Relaxed structures: Pb3SnMgTe5

A uniaxial stress strained Pb3SnMgTe5 along [11-20]. Positive strain is tensile. The atoms and the rest of the lattice relaxed, so that the only stress is the imposed one.

Pb3SnMgTe5 (R3m), relaxed in r2SCAN (VASP):
{"group": "R3m", "cell": {"a": 4.516, "c": 55.553}, "sites": [["Mg", "3a", 0, 0, 0.6006], ["Pb", "3a", 0, 0, 0.2033], ["Pb", "3a", 0, 0, 0.3976], ["Pb", "3a", 0, 0, 0.8006], ["Sn", "3a", 0, 0, 0.9968], ["Te", "3a", 0, 0, 0.0995], ["Te", "3a", 0, 0, 0.2966], ["Te", "3a", 0, 0, 0.5024], ["Te", "3a", 0, 0, 0.6964], ["Te", "3a", 0, 0, 0.9062]]}

Pb3SnMgTe5 (R3m), -1% uniaxial strain along [11-20], relaxed in r2SCAN (VASP):
{"group": "Cm", "cell": {"a": 7.842, "b": 4.47, "c": 18.759, "beta": 97.82}, "sites": [["Mg", "2a", 0.3987, 0, 0.1983], ["Pb", "2a", 0.1024, 0.5, 0.8071], ["Pb", "2a", 0.1991, 0, 0.5983], ["Pb", "2a", 0.2958, 0.5, 0.39], ["Sn", "2a", 0.0032, 0, 0.0097], ["Te", "2a", 0.0918, 0, 0.2813], ["Te", "2a", 0.2061, 0.5, 0.1101], ["Te", "2a", 0.305, 0, 0.9107], ["Te", "2a", 0.401, 0.5, 0.7016], ["Te", "2a", 0.4969, 0, 0.4929]]}

Pb3SnMgTe5 (R3m), -1% uniaxial strain along [11-20], relaxed in PBEsol (VASP):
{"group": "Cm", "cell": {"a": 7.753, "b": 4.422, "c": 18.471, "beta": 97.78}, "sites": [["Mg", "2a", 0.399, 0, 0.1976], ["Pb", "2a", 0.1024, 0.5, 0.8068], ["Pb", "2a", 0.1991, 0, 0.5979], ["Pb", "2a", 0.296, 0.5, 0.3898], ["Sn", "2a", 0.0036, 0, 0.0094], ["Te", "2a", 0.0929, 0, 0.282], ["Te", "2a", 0.2046, 0.5, 0.1102], ["Te", "2a", 0.3044, 0, 0.911], ["Te", "2a", 0.4008, 0.5, 0.7019], ["Te", "2a", 0.4973, 0, 0.4934]]}

Pb3SnMgTe5 (R3m), -2% uniaxial strain along [11-20], relaxed in r2SCAN (VASP):
{"group": "Cm", "cell": {"a": 7.878, "b": 4.425, "c": 18.831, "beta": 97.78}, "sites": [["Mg", "2a", 0.3937, 0, 0.1999], ["Pb", "2a", 0.1017, 0.5, 0.8078], ["Pb", "2a", 0.1986, 0, 0.599], ["Pb", "2a", 0.2939, 0.5, 0.3908], ["Sn", "2a", 0.5, 0.5, 0.0103], ["Te", "2a", 0.0892, 0, 0.2805], ["Te", "2a", 0.213, 0.5, 0.1089], ["Te", "2a", 0.3094, 0, 0.9098], ["Te", "2a", 0.4036, 0.5, 0.7008], ["Te", "2a", 0.497, 0, 0.4922]]}

Pb3SnMgTe5 (R3m), -2% uniaxial strain along [11-20], relaxed in PBEsol (VASP):
{"group": "Cm", "cell": {"a": 7.772, "b": 4.377, "c": 18.534, "beta": 97.49}, "sites": [["Mg", "2a", 0.3988, 0, 0.1976], ["Pb", "2a", 0.1027, 0.5, 0.8068], ["Pb", "2a", 0.1989, 0, 0.5979], ["Pb", "2a", 0.2953, 0.5, 0.3898], ["Sn", "2a", 0.0041, 0, 0.0094], ["Te", "2a", 0.0918, 0, 0.282], ["Te", "2a", 0.2058, 0.5, 0.1102], ["Te", "2a", 0.305, 0, 0.911], ["Te", "2a", 0.4009, 0.5, 0.7019], ["Te", "2a", 0.4968, 0, 0.4934]]}

Pb3SnMgTe5 (R3m), -3% uniaxial strain along [11-20], relaxed in r2SCAN (VASP):
{"group": "Cm", "cell": {"a": 7.985, "b": 4.38, "c": 19.013, "beta": 98.68}, "sites": [["Mg", "2a", 0.1322, 0.5, 0.7945], ["Pb", "2a", 0.2183, 0, 0.6062], ["Pb", "2a", 0.3028, 0.5, 0.3988], ["Pb", "2a", 0.3922, 0, 0.1907], ["Sn", "2a", 0.4929, 0.5, 0.9893], ["Te", "2a", 0.0066, 0.5, 0.5092], ["Te", "2a", 0.0895, 0, 0.3015], ["Te", "2a", 0.1752, 0.5, 0.0934], ["Te", "2a", 0.2651, 0, 0.8955], ["Te", "2a", 0.4252, 0.5, 0.7209]]}

Pb3SnMgTe5 (R3m), -3% uniaxial strain along [11-20], relaxed in PBEsol (VASP):
{"group": "Cm", "cell": {"a": 7.79, "b": 4.333, "c": 18.6, "beta": 97.19}, "sites": [["Mg", "2a", 0.3986, 0, 0.1977], ["Pb", "2a", 0.1029, 0.5, 0.8067], ["Pb", "2a", 0.1987, 0, 0.5979], ["Pb", "2a", 0.2947, 0.5, 0.3898], ["Sn", "2a", 0.0046, 0, 0.0094], ["Te", "2a", 0.0909, 0, 0.2821], ["Te", "2a", 0.2068, 0.5, 0.1102], ["Te", "2a", 0.3056, 0, 0.9109], ["Te", "2a", 0.4009, 0.5, 0.7019], ["Te", "2a", 0.4963, 0, 0.4934]]}

Pb3SnMgTe5 (R3m), -3% uniaxial strain along [11-20], other dimensions held, relaxed in r2SCAN (VASP):
{"group": "Cm", "cell": {"a": 7.821, "b": 4.38, "c": 18.701, "beta": 98.01}, "sites": [["Mg", "2a", 0.3956, 0, 0.1987], ["Pb", "2a", 0.1023, 0.5, 0.8074], ["Pb", "2a", 0.1983, 0, 0.5984], ["Pb", "2a", 0.2935, 0.5, 0.39], ["Sn", "2a", 0.0024, 0, 0.01], ["Te", "2a", 0.0884, 0, 0.281], ["Te", "2a", 0.2123, 0.5, 0.1098], ["Te", "2a", 0.3087, 0, 0.9107], ["Te", "2a", 0.4025, 0.5, 0.7014], ["Te", "2a", 0.496, 0, 0.4927]]}

Pb3SnMgTe5 (R3m), -3% uniaxial strain along [11-20], other dimensions held, relaxed in PBEsol (VASP):
{"group": "Cm", "cell": {"a": 7.736, "b": 4.333, "c": 18.406, "beta": 98.05}, "sites": [["Mg", "2a", 0.3983, 0, 0.1976], ["Pb", "2a", 0.1029, 0.5, 0.8069], ["Pb", "2a", 0.1984, 0, 0.5978], ["Pb", "2a", 0.2943, 0.5, 0.3896], ["Sn", "2a", 0.0048, 0, 0.0096], ["Te", "2a", 0.0895, 0, 0.2818], ["Te", "2a", 0.2087, 0.5, 0.1103], ["Te", "2a", 0.3064, 0, 0.9112], ["Te", "2a", 0.4011, 0.5, 0.702], ["Te", "2a", 0.4957, 0, 0.4933]]}
